Relaxed structures: InGa7P8

In InGa7P8, one P atom in 16 (next to 4 Ga) was replaced by Ge, As or Se. All runs used one cell of 32 atoms, in which the atoms and the lattice relaxed.

InGa7P8 (I-4m2), relaxed in r2SCAN:
{"group": "I-4m2", "cell": {"a": 7.797, "c": 11.01}, "sites": [["Ga", "2c", 0, 0.5, 0.25], ["Ga", "4e", 0, 0, 0.2501], ["Ga", "8g", 0.2499, 0.2499, 0.5], ["In", "2d", 0, 0.5, 0.75], ["P", "8i", 0, 0.2396, 0.6198], ["P", "8i", 0, 0.2499, 0.125]]}

InGa7P8 (I-4m2), relaxed in PBEsol:
{"group": "I-4m2", "cell": {"a": 7.777, "c": 10.974}, "sites": [["Ga", "2c", 0, 0.5, 0.25], ["Ga", "4e", 0, 0, 0.25], ["Ga", "8g", 0.2499, 0.2499, 0], ["In", "2d", 0, 0.5, 0.75], ["P", "8i", 0, 0.2396, 0.6198], ["P", "8i", 0, 0.25, 0.125]]}

InGa7P8 (I-4m2), relaxed in r2SCAN+D3(BJ)-ATM:
{"group": "I-4m2", "cell": {"a": 7.77, "c": 10.971}, "sites": [["Ga", "2c", 0, 0.5, 0.25], ["Ga", "4e", 0, 0, 0.25], ["Ga", "8g", 0.25, 0.25, 0], ["In", "2d", 0, 0.5, 0.75], ["P", "8i", 0, 0.2395, 0.6197], ["P", "8i", 0, 0.25, 0.125]]}

InGa7P8 (started in I-4m2), relaxed in HSE06:
{"group": "F-43m", "cell": {"a": 11.043}, "sites": [["Ga", "4d", 0.25, 0.25, 0.75], ["Ga", "24f", 0, 0, 0.25], ["In", "4c", 0.25, 0.25, 0.25], ["P", "16e", 0.12, 0.12, 0.38], ["P", "16e", 0.125, 0.125, 0.875]]}

Ge substituting for P (next to 4 Ga) in InGa7P8 (I-4m2), 1 in 16, spin-polarized, relaxed in r2SCAN:
32
Lattice="5.5098 0 5.5098 5.5104 -0.0005 -5.5104 -0.0005 11.1107 0.0005" pbc="T T T"
Ga 5.501 2.753 -5.501
Ga 5.508 8.328 -5.508
P 6.811 4.208 -4.197
P 4.186 6.888 -4.186
P 4.133 1.388 -4.133
P 6.871 9.739 -4.129
Ga 5.503 0.019 -2.766
Ga 2.764 2.759 -2.764
Ga 5.509 5.558 -2.754
In 2.747 8.329 -2.747
Ga 8.254 8.377 -2.744
P 1.378 1.39 -1.378
P 4.13 4.146 -1.395
P 6.887 6.952 -1.378
P 9.639 9.739 -1.361
P 6.833 1.329 -1.324
P 9.706 4.208 -1.301
P 1.317 6.875 -1.317
P 4.192 9.8 -1.339
Ga 2.754 -0.001 -0.002
Ga 8.276 0.019 0.006
Ga 5.513 2.777 -0.003
Ga 2.745 5.509 -0.012
Ga 8.264 5.558 0.001
Ga 5.52 8.38 -0.011
P 4.19 1.332 1.32
P 6.848 9.8 1.317
P 6.905 4.146 1.38
Ge 4.132 6.943 1.377
Ga 5.511 -0.001 2.756
In 2.756 2.786 2.754
Ga 5.521 5.509 2.765

Ge substituting for P (next to 4 Ga) in InGa7P8 (I-4m2), 1 in 16, spin-polarized, relaxed in PBEsol:
32
Lattice="5.4941 0 5.4941 5.4966 -0.0007 -5.4966 -0.0007 11.0757 0.0007" pbc="T T T"
Ga 5.487 2.742 -5.487
Ga 5.495 8.303 -5.495
P 6.792 4.196 -4.187
P 4.175 6.867 -4.175
P 4.122 1.383 -4.122
P 6.853 9.707 -4.119
Ga 5.489 0.019 -2.762
Ga 2.758 2.749 -2.758
Ga 5.495 5.542 -2.745
In 2.74 8.303 -2.74
Ga 8.23 8.349 -2.736
P 1.375 1.386 -1.375
P 4.119 4.133 -1.393
P 6.869 6.932 -1.375
P 9.613 9.707 -1.359
P 6.816 1.325 -1.322
P 9.681 4.196 -1.298
P 1.314 6.853 -1.314
P 4.181 9.768 -1.336
Ga 8.256 0.019 0.005
Ga 5.499 2.77 -0.004
Ga 2.739 5.491 -0.013
Ga 8.239 5.542 -0.001
Ga 5.507 8.351 -0.013
Ga 2.744 11.074 -0.001
P 4.178 1.328 1.316
P 6.83 9.768 1.313
P 6.887 4.133 1.375
Ge 4.121 6.923 1.373
In 2.748 2.778 2.746
Ga 5.495 11.074 2.75
Ga 5.507 5.491 2.755

Ge substituting for P (next to 4 Ga) in InGa7P8 (I-4m2), 1 in 16, spin-polarized, relaxed in r2SCAN+D3(BJ)-ATM:
32
Lattice="5.4882 0 5.4882 5.491 -0.0006 -5.491 -0.0006 11.0745 0.0006" pbc="T T T"
Ga 5.482 2.743 -5.482
Ga 5.489 8.301 -5.489
P 6.785 4.195 -4.183
P 4.171 6.865 -4.171
P 4.118 1.383 -4.118
P 6.846 9.707 -4.115
Ga 5.484 0.019 -2.758
Ga 2.755 2.749 -2.755
Ga 5.489 5.541 -2.744
In 2.738 8.302 -2.738
Ga 8.223 8.349 -2.735
P 1.373 1.386 -1.373
P 4.115 4.132 -1.391
P 6.862 6.93 -1.374
P 9.603 9.707 -1.358
P 6.808 1.324 -1.32
P 9.671 4.195 -1.297
P 1.312 6.853 -1.312
P 4.177 9.769 -1.334
Ga 2.743 -0.001 -0.002
Ga 8.246 0.019 0.005
Ga 5.493 2.768 -0.005
Ga 2.736 5.49 -0.012
Ga 8.232 5.541 -0.001
Ga 5.5 8.351 -0.012
P 4.174 1.327 1.314
P 6.822 9.769 1.311
P 6.879 4.132 1.373
Ge 4.116 6.922 1.372
Ga 5.49 -0.001 2.745
In 2.745 2.776 2.743
Ga 5.5 5.49 2.752

As substituting for P (next to 4 Ga) in InGa7P8 (I-4m2), 1 in 16, relaxed in r2SCAN:
32
Lattice="5.5268 0 5.5268 5.5266 0.0002 -5.5266 0.0002 11.0351 -0.0002" pbc="T T T"
Ga 5.521 2.749 -5.521
Ga 5.524 8.275 -5.524
P 6.84 4.184 -4.202
P 4.202 6.84 -4.202
P 4.145 1.379 -4.145
P 6.899 9.668 -4.145
Ga 5.522 0.011 -2.767
Ga 2.768 2.748 -2.768
Ga 5.525 5.518 -2.766
In 2.763 8.275 -2.763
Ga 8.261 8.312 -2.734
P 1.381 1.379 -1.381
P 4.146 4.126 -1.391
P 6.909 6.898 -1.382
P 9.672 9.668 -1.372
P 6.852 1.323 -1.325
P 9.729 4.184 -1.313
P 1.324 6.839 -1.324
P 4.201 9.725 -1.336
Ga 2.764 0.002 0
Ga 8.294 0.011 0.005
Ga 5.527 2.755 -0.001
Ga 2.733 5.481 -0.029
Ga 8.293 5.518 0.002
Ga 5.557 8.314 -0.03
P 4.203 1.322 1.324
P 6.862 9.725 1.325
P 6.918 4.126 1.381
As 4.146 6.897 1.38
Ga 5.527 0.002 2.762
In 2.764 2.759 2.762
Ga 5.556 5.481 2.793

As substituting for P (next to 4 Ga) in InGa7P8 (I-4m2), 1 in 16, relaxed in PBEsol:
32
Lattice="5.5132 0 5.5132 5.513 0.0002 -5.513 0.0002 11.0006 -0.0002" pbc="T T T"
Ga 5.508 2.738 -5.508
Ga 5.51 8.251 -5.51
P 6.823 4.17 -4.191
P 4.191 6.819 -4.191
P 4.135 1.375 -4.135
P 6.881 9.638 -4.135
Ga 5.508 0.012 -2.763
Ga 2.762 2.739 -2.762
Ga 5.511 5.501 -2.757
In 2.756 8.249 -2.756
Ga 8.24 8.287 -2.727
P 1.378 1.375 -1.378
P 4.136 4.113 -1.389
P 6.892 6.876 -1.379
P 9.649 9.638 -1.368
P 6.836 1.318 -1.322
P 9.704 4.17 -1.31
P 1.32 6.819 -1.32
P 4.19 9.695 -1.333
Ga 2.756 0.002 0
Ga 8.276 0.012 0.005
Ga 5.514 2.748 -0.001
Ga 2.727 5.463 -0.031
Ga 8.27 5.501 0.002
Ga 5.545 8.288 -0.032
P 4.192 1.318 1.321
P 6.846 9.695 1.323
P 6.902 4.113 1.377
As 4.136 6.876 1.377
Ga 5.513 0.002 2.757
In 2.758 2.75 2.756
Ga 5.544 5.463 2.786

As substituting for P (next to 4 Ga) in InGa7P8 (I-4m2), 1 in 16, relaxed in r2SCAN+D3(BJ)-ATM:
32
Lattice="5.5074 0 5.5074 5.5072 0.0002 -5.5072 0.0002 10.9959 -0.0002" pbc="T T T"
Ga 5.502 2.738 -5.502
Ga 5.505 8.247 -5.505
P 6.816 4.169 -4.187
P 4.187 6.815 -4.187
P 4.131 1.374 -4.131
P 6.874 9.633 -4.131
Ga 5.503 0.011 -2.759
Ga 2.759 2.738 -2.759
Ga 5.505 5.499 -2.755
In 2.753 8.246 -2.753
Ga 8.232 8.282 -2.725
P 1.377 1.374 -1.377
P 4.131 4.112 -1.387
P 6.884 6.873 -1.377
P 9.638 9.633 -1.367
P 6.828 1.318 -1.32
P 9.695 4.169 -1.308
P 1.318 6.815 -1.318
P 4.187 9.691 -1.331
Ga 2.754 0.002 0
Ga 8.266 0.011 0.005
Ga 5.508 2.746 -0.001
Ga 2.725 5.462 -0.029
Ga 8.263 5.499 0.002
Ga 5.538 8.284 -0.03
P 4.188 1.317 1.319
P 6.838 9.691 1.32
P 6.894 4.112 1.376
As 4.132 6.872 1.376
Ga 5.507 0.002 2.754
In 2.755 2.749 2.753
Ga 5.537 5.462 2.783

As substituting for P (next to 4 Ga) in InGa7P8 (I-4m2), 1 in 16, relaxed in HSE06:
32
Lattice="5.5348 0 5.5348 5.5346 0.0002 -5.5346 0.0002 11.0692 -0.0002" pbc="T T T"
Ga 5.529 2.757 -5.529
Ga 5.532 8.302 -5.532
P 4.151 1.383 -4.151
P 6.852 4.194 -4.206
P 4.206 6.864 -4.206
P 6.908 9.698 -4.151
Ga 5.53 0.011 -2.772
Ga 2.772 2.757 -2.772
Ga 5.533 5.535 -2.77
In 2.767 8.301 -2.767
Ga 8.273 8.338 -2.738
P 1.383 1.383 -1.383
P 4.152 4.139 -1.394
P 6.919 6.919 -1.384
P 9.686 9.698 -1.374
P 6.864 1.329 -1.329
P 9.741 4.194 -1.317
P 1.328 6.863 -1.328
P 4.205 9.753 -1.34
Ga 2.768 0.002 0
Ga 8.306 0.011 0.005
Ga 5.535 2.764 -0.001
Ga 2.737 5.498 -0.03
Ga 8.305 5.535 0.002
Ga 5.565 8.339 -0.03
P 4.207 1.329 1.328
P 6.875 9.753 1.329
P 6.929 4.139 1.383
As 4.152 6.918 1.383
Ga 5.535 0.002 2.767
In 2.768 2.767 2.766
Ga 5.564 5.498 2.797

Se substituting for P (next to 4 Ga) in InGa7P8 (I-4m2), 1 in 16, relaxed in r2SCAN:
32
Lattice="5.5636 0 5.5636 5.5517 -0.0014 -5.5517 -0.0013 10.9932 0.0013" pbc="T T T"
Ga 5.546 2.719 -5.546
Ga 5.541 8.256 -5.541
P 4.161 1.362 -4.161
P 6.865 4.158 -4.215
P 4.225 6.813 -4.225
P 6.931 9.634 -4.166
Ga 5.555 0.017 -2.771
Ga 2.778 2.729 -2.778
Ga 5.543 5.493 -2.785
In 2.787 8.249 -2.787
Ga 8.244 8.342 -2.68
P 1.388 1.369 -1.388
P 4.171 4.106 -1.4
P 6.946 6.844 -1.382
P 9.729 9.634 -1.367
P 6.886 1.32 -1.323
P 9.779 4.158 -1.302
P 1.328 6.843 -1.328
P 4.216 9.691 -1.334
Ga 2.683 5.402 -0.093
Ga 5.645 8.334 -0.082
Ga 2.78 0.011 0.005
Ga 8.334 0.017 0.009
Ga 5.558 2.747 0.006
Ga 8.349 5.493 0.02
P 4.23 1.318 1.333
P 6.898 9.691 1.347
P 6.963 4.106 1.393
Se 4.169 6.862 1.394
Ga 5.559 0.011 2.783
In 2.784 2.745 2.779
Ga 5.657 5.402 2.881

Se substituting for P (next to 4 Ga) in InGa7P8 (I-4m2), 1 in 16, relaxed in PBEsol:
32
Lattice="5.5482 0 5.5482 5.5381 -0.0005 -5.5381 -0.0005 10.9612 0.0005" pbc="T T T"
Ga 5.533 2.711 -5.533
Ga 5.526 8.235 -5.526
P 4.152 1.357 -4.152
P 6.848 4.147 -4.203
P 4.213 6.793 -4.213
P 6.913 9.608 -4.158
Ga 5.541 0.016 -2.766
Ga 2.773 2.721 -2.773
Ga 5.529 5.477 -2.776
In 2.78 8.226 -2.78
Ga 8.226 8.315 -2.678
P 1.385 1.366 -1.385
P 4.162 4.092 -1.398
P 6.929 6.821 -1.381
P 9.707 9.608 -1.365
P 6.869 1.317 -1.321
P 9.751 4.147 -1.3
P 1.325 6.828 -1.325
P 4.203 9.666 -1.333
Ga 2.68 5.387 -0.092
Ga 5.631 8.308 -0.083
Ga 2.77 0.013 0.005
Ga 8.314 0.016 0.007
Ga 5.543 2.74 0.005
Ga 8.324 5.477 0.019
P 4.218 1.315 1.33
P 6.882 9.666 1.345
P 6.946 4.092 1.386
Se 4.16 6.843 1.388
Ga 5.543 0.013 2.778
In 2.776 2.737 2.772
Ga 5.641 5.387 2.869

Se substituting for P (next to 4 Ga) in InGa7P8 (I-4m2), 1 in 16, relaxed in r2SCAN+D3(BJ)-ATM:
32
Lattice="5.5382 0 5.5382 5.5359 -0.0028 -5.5359 -0.0027 10.9496 0.0027" pbc="T T T"
Ga 5.531 2.708 -5.531
Ga 5.524 8.222 -5.524
P 6.844 4.142 -4.204
P 4.213 6.783 -4.213
P 6.907 9.595 -4.153
P 4.148 1.36 -4.148
Ga 5.536 0.015 -2.766
Ga 2.769 2.718 -2.769
Ga 5.526 5.469 -2.778
In 2.779 8.214 -2.779
Ga 8.212 8.305 -2.674
P 1.384 1.364 -1.384
P 4.156 4.09 -1.397
P 6.921 6.816 -1.383
P 9.691 9.595 -1.369
P 6.861 1.314 -1.323
P 9.742 4.142 -1.306
P 1.323 6.817 -1.323
P 4.201 9.653 -1.333
Ga 2.674 5.38 -0.093
Ga 5.626 8.298 -0.087
Ga 2.77 0.009 0.002
Ga 8.304 0.015 0.003
Ga 5.537 2.735 0.001
Ga 8.316 5.469 0.013
P 4.214 1.311 1.324
P 6.871 9.653 1.337
P 6.935 4.09 1.382
Se 4.15 6.839 1.388
Ga 5.536 0.009 2.769
In 2.772 2.731 2.766
Ga 5.631 5.38 2.864
